Relaxed structures: CGeSi4

Films of CGeSi4 with (010) faces were cut to different thicknesses. Each has the bulk's composition, and bare surfaces. Indices refer to the conventional cell of the ordered crystal (Imm2). On the tetragonal axes of the simpler crystal in which Si and Ge aren't told apart, (010) is of the type {100}. The in-plane lattice was held at the bulk's, and all atoms relaxed.

The (010) surface of CGeSi4 (Imm2), 3.6 Å film, relaxed in PBEsol (VASP):
12
Lattice="15.5061 0 0 0 3.5869 0 0 0 14.7965" pbc="T T F"
Si 0.098 1.793 4.639
Si 1.104 0 5.636
Si 14.074 1.793 6.348
C 2.73 0 6.417
Si 3.433 1.793 6.724
Ge 5.696 1.793 7.192
Ge 13.449 0 7.605
Si 11.186 0 8.073
Si 6.321 0 8.448
C 10.484 1.793 8.38
Si 8.857 1.793 9.161
Si 7.851 0 10.158
